Relaxed structures: ScPt6Zn

In ScPt6Zn, every Zn atom was replaced by Ga, Ag or Cd. Each began in the structure of ScPt6Zn, and the atoms and the lattice relaxed within its symmetry.

ScPt6Zn (P4/mmm), relaxed in PBEsol (our DFT code):
{"group": "P4/mmm", "cell": {"a": 3.923, "c": 7.785}, "sites": [["Pt", "1c", 0.5, 0.5, 0], ["Pt", "1d", 0.5, 0.5, 0.5], ["Pt", "4i", 0, 0.5, 0.2549], ["Sc", "1a", 0, 0, 0], ["Zn", "1b", 0, 0, 0.5]]}

ScPt6Zn (P4/mmm), relaxed in SCAN+rVV10 (VASP):
{"group": "P4/mmm", "cell": {"a": 3.894, "c": 7.733}, "sites": [["Pt", "1c", 0.5, 0.5, 0], ["Pt", "1d", 0.5, 0.5, 0.5], ["Pt", "4i", 0, 0.5, 0.2554], ["Sc", "1a", 0, 0, 0], ["Zn", "1b", 0, 0, 0.5]]}

ScPt6Zn (P4/mmm), relaxed in r2SCAN+SOC (our DFT code):
{"group": "P4/mmm", "cell": {"a": 3.943, "c": 7.828}, "sites": [["Pt", "1c", 0.5, 0.5, 0], ["Pt", "1d", 0.5, 0.5, 0.5], ["Pt", "4i", 0, 0.5, 0.2554], ["Sc", "1a", 0, 0, 0], ["Zn", "1b", 0, 0, 0.5]]}

ScPt6Zn (P4/mmm), relaxed in HSEsol (our DFT code):
{"group": "P4/mmm", "cell": {"a": 3.909, "c": 7.747}, "sites": [["Pt", "1c", 0.5, 0.5, 0], ["Pt", "1d", 0.5, 0.5, 0.5], ["Pt", "4i", 0, 0.5, 0.2553], ["Sc", "1a", 0, 0, 0], ["Zn", "1b", 0, 0, 0.5]]}

ScPt6Zn (P4/mmm), relaxed in HSE06 (our DFT code):
{"group": "P4/mmm", "cell": {"a": 3.94, "c": 7.819}, "sites": [["Pt", "1c", 0.5, 0.5, 0], ["Pt", "1d", 0.5, 0.5, 0.5], ["Pt", "4i", 0, 0.5, 0.2551], ["Sc", "1a", 0, 0, 0], ["Zn", "1b", 0, 0, 0.5]]}

ScPt6Ga (P4/mmm), relaxed in PBEsol (our DFT code):
{"group": "P4/mmm", "cell": {"a": 3.93, "c": 7.811}, "sites": [["Ga", "1b", 0, 0, 0.5], ["Pt", "1c", 0.5, 0.5, 0], ["Pt", "1d", 0.5, 0.5, 0.5], ["Pt", "4i", 0, 0.5, 0.2536], ["Sc", "1a", 0, 0, 0]]}

ScPt6Ga (P4/mmm), relaxed in SCAN+rVV10 (VASP):
{"group": "P4/mmm", "cell": {"a": 3.898, "c": 7.764}, "sites": [["Ga", "1b", 0, 0, 0.5], ["Pt", "1c", 0.5, 0.5, 0], ["Pt", "1d", 0.5, 0.5, 0.5], ["Pt", "4i", 0, 0.5, 0.2542], ["Sc", "1a", 0, 0, 0]]}

ScPt6Ga (P4/mmm), relaxed in r2SCAN+SOC (our DFT code):
{"group": "P4/mmm", "cell": {"a": 3.952, "c": 7.843}, "sites": [["Ga", "1b", 0, 0, 0.5], ["Pt", "1c", 0.5, 0.5, 0], ["Pt", "1d", 0.5, 0.5, 0.5], ["Pt", "4i", 0, 0.5, 0.2545], ["Sc", "1a", 0, 0, 0]]}

ScPt6Ga (P4/mmm), relaxed in HSE06 (our DFT code):
{"group": "P4/mmm", "cell": {"a": 3.947, "c": 7.835}, "sites": [["Ga", "1b", 0, 0, 0.5], ["Pt", "1c", 0.5, 0.5, 0], ["Pt", "1d", 0.5, 0.5, 0.5], ["Pt", "4i", 0, 0.5, 0.2544], ["Sc", "1a", 0, 0, 0]]}

ScPt6Ag (P4/mmm), relaxed in PBEsol (our DFT code):
{"group": "P4/mmm", "cell": {"a": 3.935, "c": 7.949}, "sites": [["Ag", "1b", 0, 0, 0.5], ["Pt", "1c", 0.5, 0.5, 0], ["Pt", "1d", 0.5, 0.5, 0.5], ["Pt", "4i", 0, 0.5, 0.2476], ["Sc", "1a", 0, 0, 0]]}

ScPt6Ag (P4/mmm), relaxed in SCAN+rVV10 (VASP):
{"group": "P4/mmm", "cell": {"a": 3.913, "c": 7.911}, "sites": [["Ag", "1b", 0, 0, 0.5], ["Pt", "1c", 0.5, 0.5, 0], ["Pt", "1d", 0.5, 0.5, 0.5], ["Pt", "4i", 0, 0.5, 0.2469], ["Sc", "1a", 0, 0, 0]]}

ScPt6Ag (P4/mmm), relaxed in r2SCAN+SOC (our DFT code):
{"group": "P4/mmm", "cell": {"a": 3.963, "c": 7.99}, "sites": [["Ag", "1b", 0, 0, 0.5], ["Pt", "1c", 0.5, 0.5, 0], ["Pt", "1d", 0.5, 0.5, 0.5], ["Pt", "4i", 0, 0.5, 0.2477], ["Sc", "1a", 0, 0, 0]]}

ScPt6Ag (P4/mmm), relaxed in HSE06 (our DFT code):
{"group": "P4/mmm", "cell": {"a": 3.95, "c": 8.003}, "sites": [["Ag", "1b", 0, 0, 0.5], ["Pt", "1c", 0.5, 0.5, 0], ["Pt", "1d", 0.5, 0.5, 0.5], ["Pt", "4i", 0, 0.5, 0.247], ["Sc", "1a", 0, 0, 0]]}

ScPt6Cd (P4/mmm), relaxed in PBEsol (our DFT code):
{"group": "P4/mmm", "cell": {"a": 3.961, "c": 7.944}, "sites": [["Cd", "1b", 0, 0, 0.5], ["Pt", "1c", 0.5, 0.5, 0], ["Pt", "1d", 0.5, 0.5, 0.5], ["Pt", "4i", 0, 0.5, 0.2456], ["Sc", "1a", 0, 0, 0]]}

ScPt6Cd (P4/mmm), relaxed in SCAN+rVV10 (VASP):
{"group": "P4/mmm", "cell": {"a": 3.943, "c": 7.89}, "sites": [["Cd", "1b", 0, 0, 0.5], ["Pt", "1c", 0.5, 0.5, 0], ["Pt", "1d", 0.5, 0.5, 0.5], ["Pt", "4i", 0, 0.5, 0.2451], ["Sc", "1a", 0, 0, 0]]}

ScPt6Cd (P4/mmm), relaxed in r2SCAN+SOC (our DFT code):
{"group": "P4/mmm", "cell": {"a": 3.983, "c": 7.996}, "sites": [["Cd", "1b", 0, 0, 0.5], ["Pt", "1c", 0.5, 0.5, 0], ["Pt", "1d", 0.5, 0.5, 0.5], ["Pt", "4i", 0, 0.5, 0.2457], ["Sc", "1a", 0, 0, 0]]}

ScPt6Cd (P4/mmm), relaxed in HSEsol (our DFT code):
{"group": "P4/mmm", "cell": {"a": 3.945, "c": 7.911}, "sites": [["Cd", "1b", 0, 0, 0.5], ["Pt", "1c", 0.5, 0.5, 0], ["Pt", "1d", 0.5, 0.5, 0.5], ["Pt", "4i", 0, 0.5, 0.2461], ["Sc", "1a", 0, 0, 0]]}

ScPt6Cd (P4/mmm), relaxed in HSE06 (our DFT code):
{"group": "P4/mmm", "cell": {"a": 3.98, "c": 7.978}, "sites": [["Cd", "1b", 0, 0, 0.5], ["Pt", "1c", 0.5, 0.5, 0], ["Pt", "1d", 0.5, 0.5, 0.5], ["Pt", "4i", 0, 0.5, 0.2456], ["Sc", "1a", 0, 0, 0]]}

ScPt6Cd (P4/mmm), held on the lattice of ScPt6Zn, relaxed in r2SCAN (our DFT code):
{"group": "P4/mmm", "cell": {"a": 3.948, "c": 7.826}, "sites": [["Cd", "1b", 0, 0, 0.5], ["Pt", "1c", 0.5, 0.5, 0], ["Pt", "1d", 0.5, 0.5, 0.5], ["Pt", "4i", 0, 0.5, 0.2461], ["Sc", "1a", 0, 0, 0]]}

ScPt6Cd (P4/mmm), held on the lattice of ScPt6Zn, relaxed in PBEsol (our DFT code):
{"group": "P4/mmm", "cell": {"a": 3.923, "c": 7.785}, "sites": [["Cd", "1b", 0, 0, 0.5], ["Pt", "1c", 0.5, 0.5, 0], ["Pt", "1d", 0.5, 0.5, 0.5], ["Pt", "4i", 0, 0.5, 0.2461], ["Sc", "1a", 0, 0, 0]]}

ScPt6Cd (P4/mmm), held on the lattice of ScPt6Zn, relaxed in SCAN+rVV10 (VASP):
{"group": "P4/mmm", "cell": {"a": 3.894, "c": 7.734}, "sites": [["Cd", "1b", 0, 0, 0.5], ["Pt", "1c", 0.5, 0.5, 0], ["Pt", "1d", 0.5, 0.5, 0.5], ["Pt", "4i", 0, 0.5, 0.2456], ["Sc", "1a", 0, 0, 0]]}

ScPt6Cd (P4/mmm), held on the lattice of ScPt6Zn, relaxed in r2SCAN+SOC (our DFT code):
{"group": "P4/mmm", "cell": {"a": 3.943, "c": 7.827}, "sites": [["Cd", "1b", 0, 0, 0.5], ["Pt", "1c", 0.5, 0.5, 0], ["Pt", "1d", 0.5, 0.5, 0.5], ["Pt", "4i", 0, 0.5, 0.2462], ["Sc", "1a", 0, 0, 0]]}

ScPt6Cd (P4/mmm), held on the lattice of ScPt6Zn, relaxed in HSE06 (our DFT code):
{"group": "P4/mmm", "cell": {"a": 3.94, "c": 7.819}, "sites": [["Cd", "1b", 0, 0, 0.5], ["Pt", "1c", 0.5, 0.5, 0], ["Pt", "1d", 0.5, 0.5, 0.5], ["Pt", "4i", 0, 0.5, 0.2463], ["Sc", "1a", 0, 0, 0]]}
